Magnetic moments of Er3Cr2GeSi2 (Cmcm)

The starting structure is that of Sc3Ni2Si3 (Cmcm), with Sc replaced by Er, Ni replaced by Cr, and the Si on one of its sites replaced by Ge.

Method
VASP relaxed the atoms and the lattice in PBE, with PBE PAW potentials (Si, Cr_pv, Ge_d, Er_3), a 520 eV cutoff, Gaussian smearing of 0.1 eV and 7×7×2 k-points along the computed cell's own vectors. The spins are collinear and spin–orbit coupling is left out, so no moment has an orbital part. An atom's moment is the part within a sphere round it, so the atoms' moments needn't add up to the cell's. In a test, such moments on V to Ni lay typically 0.2 to 0.4 μB from measured ordered moments. In a test, a search of spin orders like the one below ended with antiparallel spins for three in four known antiferromagnets, and with parallel ones for seven in eight ferromagnets.

Computing times, on virtual CPUs of a shared Intel Xeon server
Method | k-points | Work | Runs | Total CPU time
PBE (VASP) | 7×7×2 | 1 cell of 16 atoms, relaxed | 5 | 4.6 h
A total includes any relaxation, mostly from another method's geometry, and further runs for band edges, spin states, other properties or references, whose cells and meshes can differ.

The 4f electrons of Er are frozen in the core, as in Er³⁺, so no computed moment includes theirs. By Hund's rules the free ion has 9 μB, from spin and orbit together, and a crystal's field can lower that. The PBE formation energy is against the pure elements, each relaxed by the same method, and has no fitted corrections. In a test on known compounds, such values lay typically 0.05 eV per atom from measured enthalpies, and over 0.18 in one case of ten. It doesn't show whether the crystal is stable against other compounds.

Results
Net spin moment of the 16-atom cell, without the 4f electrons of Er: PBE gives 9.17 μB
Formation energy: PBE gives −0.550 eV/atom
Volume: PBE gives 19.31 Å³ per atom

In PBE the state given has parallel spins, and no gap or one of under 0.1 eV. Its spins started with sizes of 3 μB on Cr. The crystal was first relaxed from a start with parallel spins, and two other patterns of signs were then tried at that geometry. The first state is the one given. The nearest other had antiparallel spins that cancel, and lay 13 meV per atom of Cr above it. An order that wasn't tried may lie lower. The relaxation kept the symmetry of the atoms and their starting spins. Any distortions of under 0.02 Å were then averaged out.

Structure
The crystal is orthorhombic, Cmcm (No. 63), with a = 4.150 Å, b = 10.854 Å, c = 13.715 Å. These and the sites are of the conventional cell, and the computed one has 16 atoms.

Element | Site | Position | Spin moment in PBE, without the 4f electrons of Er (μB)
Si | 8f | 0, 0.1121, 0.5390 | −0.07
Cr | 8f | 0, 0.2835, 0.0787 | 2.32
Ge | 4c | 0, 0.1645, 1/4 | −0.05
Er | 8f | 0, 0.5743, 0.1136 | −0.02
Er | 4c | 0, 0.1411, 3/4 | −0.11